Relaxed structures: GaN

In GaN, one N atom in 27 was replaced by P or As. All runs used one cell of 54 atoms, in which the atoms and the lattice relaxed.

P substituting for N in GaN (F-43m), 1 in 27, relaxed in r2SCAN:
{"group": "F-43m", "cell": {"a": 13.603}, "sites": [["Ga", "4c", 0.25, 0.25, 0.25], ["Ga", "16e", 0.0834, 0.0834, 0.9166], ["Ga", "16e", 0.0929, 0.0929, 0.5929], ["Ga", "24g", 0.0834, 0.25, 0.75], ["Ga", "48h", 0.0834, 0.0834, 0.2498], ["N", "16e", 0.1667, 0.1667, 0.1667], ["N", "16e", 0.1668, 0.1668, 0.8332], ["N", "24f", 0, 0, 0.1667], ["N", "48h", 0.0003, 0.1693, 0.3307], ["P", "4b", 0, 0, 0.5]]}

P substituting for N in GaN (F-43m), 1 in 27, relaxed in PBEsol:
{"group": "F-43m", "cell": {"a": 13.602}, "sites": [["Ga", "4c", 0.25, 0.25, 0.25], ["Ga", "16e", 0.0834, 0.0834, 0.9166], ["Ga", "16e", 0.0929, 0.0929, 0.5929], ["Ga", "24g", 0.0835, 0.25, 0.75], ["Ga", "48h", 0.0834, 0.0834, 0.2498], ["N", "16e", 0.1667, 0.1667, 0.1667], ["N", "16e", 0.1668, 0.1668, 0.8332], ["N", "24f", 0, 0, 0.1667], ["N", "48h", 0.0004, 0.1693, 0.3307], ["P", "4b", 0, 0, 0.5]]}

P substituting for N in GaN (F-43m), 1 in 27, relaxed in r2SCAN+rVV10:
{"group": "F-43m", "cell": {"a": 13.574}, "sites": [["Ga", "4b", 0, 0, 0.5], ["Ga", "16e", 0.1571, 0.1571, 0.1571], ["Ga", "16e", 0.1666, 0.1666, 0.8334], ["Ga", "24f", 0, 0, 0.1665], ["Ga", "48h", 0.0002, 0.1666, 0.6666], ["N", "16e", 0.0832, 0.0832, 0.9168], ["N", "16e", 0.0833, 0.0833, 0.5833], ["N", "24g", 0.0833, 0.25, 0.75], ["N", "48h", 0.0807, 0.0807, 0.2503], ["P", "4c", 0.25, 0.25, 0.25]]}

As substituting for N in GaN (F-43m), 1 in 27, relaxed in r2SCAN:
{"group": "F-43m", "cell": {"a": 13.626}, "sites": [["As", "4a", 0, 0, 0], ["Ga", "4c", 0.25, 0.25, 0.25], ["Ga", "16e", 0.0834, 0.0834, 0.5834], ["Ga", "16e", 0.0947, 0.0947, 0.9053], ["Ga", "24g", 0.0834, 0.25, 0.75], ["Ga", "48h", 0.0834, 0.0834, 0.2502], ["N", "16e", 0.1667, 0.1667, 0.3333], ["N", "16e", 0.1668, 0.1668, 0.6668], ["N", "24f", 0, 0, 0.3333], ["N", "48h", 0.0004, 0.1698, 0.1698]]}

As substituting for N in GaN (F-43m), 1 in 27, relaxed in PBEsol:
{"group": "F-43m", "cell": {"a": 13.625}, "sites": [["As", "4a", 0, 0, 0], ["Ga", "4d", 0.25, 0.25, 0.75], ["Ga", "16e", 0.0834, 0.0834, 0.4166], ["Ga", "16e", 0.0949, 0.0949, 0.0949], ["Ga", "24g", 0.0834, 0.25, 0.25], ["Ga", "48h", 0.0834, 0.0834, 0.7498], ["N", "16e", 0.1667, 0.1667, 0.6667], ["N", "16e", 0.1668, 0.1668, 0.3332], ["N", "24f", 0, 0, 0.3333], ["N", "48h", 0.0005, 0.1698, 0.8302]]}

As substituting for N in GaN (F-43m), 1 in 27, relaxed in r2SCAN+rVV10:
{"group": "F-43m", "cell": {"a": 13.596}, "sites": [["As", "4a", 0, 0, 0], ["Ga", "4c", 0.25, 0.25, 0.25], ["Ga", "16e", 0.0834, 0.0834, 0.5834], ["Ga", "16e", 0.0948, 0.0948, 0.9052], ["Ga", "24g", 0.0834, 0.25, 0.75], ["Ga", "48h", 0.0834, 0.0834, 0.2502], ["N", "16e", 0.1667, 0.1667, 0.3333], ["N", "16e", 0.1668, 0.1668, 0.6668], ["N", "24f", 0, 0, 0.3333], ["N", "48h", 0.0004, 0.1698, 0.1698]]}
